Relaxed structures: In3Ga5Se6S2

One point defect at a time was put into In3Ga5Se6S2: S-on-Se antisite (site 1 of 6); In vacancy (site 1 of 3); Ga-on-In antisite (site 3 of 3). The perfect cell has 48 atoms. Its lattice was held, and the atoms relaxed.

A neutral S-on-Se antisite (site 1 of 6) in In3Ga5Se6S2 (P3m1), 48-atom cell, relaxed in r2SCAN+D3(BJ):
{"group": "P31m", "cell": {"a": 6.591, "c": 32.605}, "sites": [["Ga", "1a", 0, 0, 0.2098], ["Ga", "1a", 0, 0, 0.2847], ["Ga", "1a", 0, 0, 0.7149], ["Ga", "1a", 0, 0, 0.7895], ["Ga", "2b", "1/3", "2/3", 0.2098], ["Ga", "2b", "1/3", "2/3", 0.2847], ["Ga", "2b", "1/3", "2/3", 0.7149], ["Ga", "2b", "1/3", "2/3", 0.7895], ["Ga", "3c", 0, 0.6667, 0.0469], ["In", "3c", 0, 0.6667, 0.9669], ["In", "3c", 0, 0.6671, 0.5377], ["In", "3c", 0, 0.6703, 0.4526], ["S", "1a", 0, 0, 0.415], ["S", "3c", 0, 0.333, 0.314], ["S", "3c", 0, 0.3334, 0.1803], ["Se", "1a", 0, 0, 0.0818], ["Se", "1a", 0, 0, 0.5803], ["Se", "1a", 0, 0, 0.9245], ["Se", "2b", "1/3", "2/3", 0.0818], ["Se", "2b", "1/3", "2/3", 0.4104], ["Se", "2b", "1/3", "2/3", 0.5801], ["Se", "2b", "1/3", "2/3", 0.9245], ["Se", "3c", 0, 0.3333, 0.8241], ["Se", "3c", 0, 0.3333, 0.6801]]}

A neutral S-on-Se antisite (site 1 of 6) in In3Ga5Se6S2 (P3m1), 48-atom cell, relaxed in rVV10:
{"group": "P31m", "cell": {"a": 6.75, "c": 32.403}, "sites": [["Ga", "1a", 0, 0, 0.2089], ["Ga", "1a", 0, 0, 0.2858], ["Ga", "1a", 0, 0, 0.714], ["Ga", "1a", 0, 0, 0.7905], ["Ga", "2b", "1/3", "2/3", 0.2087], ["Ga", "2b", "1/3", "2/3", 0.2856], ["Ga", "2b", "1/3", "2/3", 0.714], ["Ga", "2b", "1/3", "2/3", 0.7906], ["Ga", "3c", 0, 0.6667, 0.0482], ["In", "3c", 0, 0.6667, 0.9661], ["In", "3c", 0, 0.668, 0.5384], ["In", "3c", 0, 0.6712, 0.4512], ["S", "1a", 0, 0, 0.4129], ["S", "3c", 0, 0.3331, 0.3156], ["S", "3c", 0, 0.3334, 0.1787], ["Se", "1a", 0, 0, 0.084], ["Se", "1a", 0, 0, 0.5821], ["Se", "1a", 0, 0, 0.9229], ["Se", "2b", "1/3", "2/3", 0.084], ["Se", "2b", "1/3", "2/3", 0.4083], ["Se", "2b", "1/3", "2/3", 0.5814], ["Se", "2b", "1/3", "2/3", 0.9229], ["Se", "3c", 0, 0.3333, 0.8262], ["Se", "3c", 0, 0.3334, 0.6782]]}

A neutral In vacancy (site 1 of 3) in In3Ga5Se6S2 (P3m1), 48-atom cell, relaxed in r2SCAN+D3(BJ):
47
Lattice="-5.7082 3.2956 0 0 -6.5913 0 0 0 32.6046" pbc="T T T"
Ga -1.879 -3.309 1.546
Ga -3.781 -0.013 1.546
Ga -5.685 3.282 1.546
Se -3.78 -2.211 2.684
Se -5.683 1.084 2.685
Se -1.877 1.084 2.685
S -3.656 -4.473 5.969
S -5.563 -1.171 5.976
S -1.75 -1.171 5.969
Ga -1.755 -5.569 6.947
Ga -3.654 -2.273 6.922
Ga -5.558 1.026 6.947
Ga -1.748 -5.576 9.398
Ga -3.639 -2.282 9.365
Ga -5.548 1.023 9.399
S -3.645 -4.464 10.344
S -5.537 -1.187 10.324
S -1.753 -1.186 10.344
Se -1.523 -5.521 13.402
Se -5.492 0.786 13.397
In -3.451 -0.084 14.675
In -5.459 3.029 14.677
Se -2.865 -2.74 14.752
In -2.355 -3.037 17.332
In -0.292 -6.415 17.373
In -4.108 0.161 17.372
Se -2.203 -5.239 18.69
Se -0.372 -2.069 18.692
Se -4.158 -1.996 18.855
Se -0.206 -4.285 22.077
Se -2.103 -0.99 22.068
Se -4.008 2.301 22.068
Ga -4.007 -2.091 23.198
Ga -0.202 -2.088 23.205
Ga -2.107 1.204 23.205
Ga -3.997 -2.096 25.637
Ga -0.193 -2.093 25.642
Ga -2.098 1.199 25.642
Se -0.192 -4.293 26.77
Se -2.097 -0.997 26.775
Se -3.998 2.3 26.775
Se -3.792 -2.205 30.151
Se -5.695 1.09 30.151
Se -1.89 1.091 30.151
In -1.888 -3.304 31.537
In -3.791 -0.009 31.536
In -5.694 3.287 31.536

A neutral In vacancy (site 1 of 3) in In3Ga5Se6S2 (P3m1), 48-atom cell, relaxed in rVV10:
47
Lattice="-5.8453 3.3748 0 0 -6.7495 0 0 0 32.4025" pbc="T T T"
Ga -5.827 -3.385 1.572
Ga -1.929 -3.384 1.572
Ga -3.878 -0.009 1.572
Se -1.927 -5.635 2.735
Se -3.876 -2.26 2.734
Se -5.824 1.114 2.735
S -3.739 -4.581 5.87
S -5.694 -1.198 5.879
S -1.787 -1.199 5.871
Ga -3.737 -2.328 6.837
Ga -1.793 -5.703 6.866
Ga -5.687 1.052 6.866
Ga -3.716 -2.34 9.33
Ga -1.783 -5.712 9.37
Ga -5.673 1.047 9.371
S -3.725 -4.57 10.329
S -5.658 -1.219 10.301
S -1.789 -1.217 10.328
Se -1.57 -5.617 13.28
Se -5.662 0.794 13.275
In -3.544 -0.108 14.53
In -5.577 3.119 14.531
Se -2.916 -2.818 14.594
In -0.294 -6.571 17.281
In -2.399 -3.118 17.251
In -4.203 0.16 17.28
Se -2.251 -5.374 18.627
Se -0.372 -2.12 18.628
Se -4.25 -2.05 18.79
Se -0.215 -4.389 21.882
Se -2.155 -1.015 21.872
Se -4.107 2.355 21.871
Ga -4.106 -2.142 23.027
Ga -0.209 -2.139 23.035
Ga -2.16 1.231 23.035
Ga -4.093 -2.149 25.518
Ga -0.198 -2.145 25.523
Ga -2.149 1.226 25.523
Se -0.196 -4.399 26.678
Se -2.148 -1.024 26.684
Se -4.095 2.353 26.684
Se -3.891 -2.253 29.904
Se -5.84 1.122 29.903
Se -1.943 1.122 29.903
In -1.941 -3.379 31.308
In -3.889 -0.004 31.308
In -5.838 3.371 31.308

A neutral Ga-on-In antisite (site 3 of 3) in In3Ga5Se6S2 (P3m1), 48-atom cell, relaxed in r2SCAN+D3(BJ):
{"group": "P31m", "cell": {"a": 6.591, "c": 32.605}, "sites": [["Ga", "1a", 0, 0, 0.0414], ["Ga", "1a", 0, 0, 0.9653], ["Ga", "2b", "1/3", "2/3", 0.0467], ["Ga", "3c", 0, 0.3332, 0.7164], ["Ga", "3c", 0, 0.3333, 0.283], ["Ga", "3c", 0, 0.3333, 0.791], ["Ga", "3c", 0, 0.3333, 0.2081], ["In", "1a", 0, 0, 0.4536], ["In", "1a", 0, 0, 0.5387], ["In", "2b", "1/3", "2/3", 0.4536], ["In", "2b", "1/3", "2/3", 0.5387], ["In", "2b", "1/3", "2/3", 0.9673], ["S", "3c", 0, 0.6664, 0.1787], ["S", "3c", 0, 0.6666, 0.3124], ["Se", "3c", 0, 0.3166, 0.9271], ["Se", "3c", 0, 0.3268, 0.0797], ["Se", "3c", 0, 0.3333, 0.4111], ["Se", "3c", 0, 0.3333, 0.5812], ["Se", "3c", 0, 0.6664, 0.8258], ["Se", "3c", 0, 0.6666, 0.6817]]}

A neutral Ga-on-In antisite (site 3 of 3) in In3Ga5Se6S2 (P3m1), 48-atom cell, relaxed in rVV10:
{"group": "P31m", "cell": {"a": 6.75, "c": 32.403}, "sites": [["Ga", "1a", 0, 0, 0.0426], ["Ga", "1a", 0, 0, 0.9646], ["Ga", "2b", "1/3", "2/3", 0.0479], ["Ga", "3c", 0, 0.3332, 0.7155], ["Ga", "3c", 0, 0.3332, 0.284], ["Ga", "3c", 0, 0.3333, 0.7921], ["Ga", "3c", 0, 0.3334, 0.2071], ["In", "1a", 0, 0, 0.4524], ["In", "1a", 0, 0, 0.5395], ["In", "2b", "1/3", "2/3", 0.4524], ["In", "2b", "1/3", "2/3", 0.5395], ["In", "2b", "1/3", "2/3", 0.9664], ["S", "3c", 0, 0.6664, 0.177], ["S", "3c", 0, 0.6666, 0.3139], ["Se", "3c", 0, 0.3165, 0.9254], ["Se", "3c", 0, 0.3271, 0.0818], ["Se", "3c", 0, 0.3333, 0.5828], ["Se", "3c", 0, 0.3334, 0.4091], ["Se", "3c", 0, 0.6663, 0.8278], ["Se", "3c", 0, 0.6665, 0.6797]]}
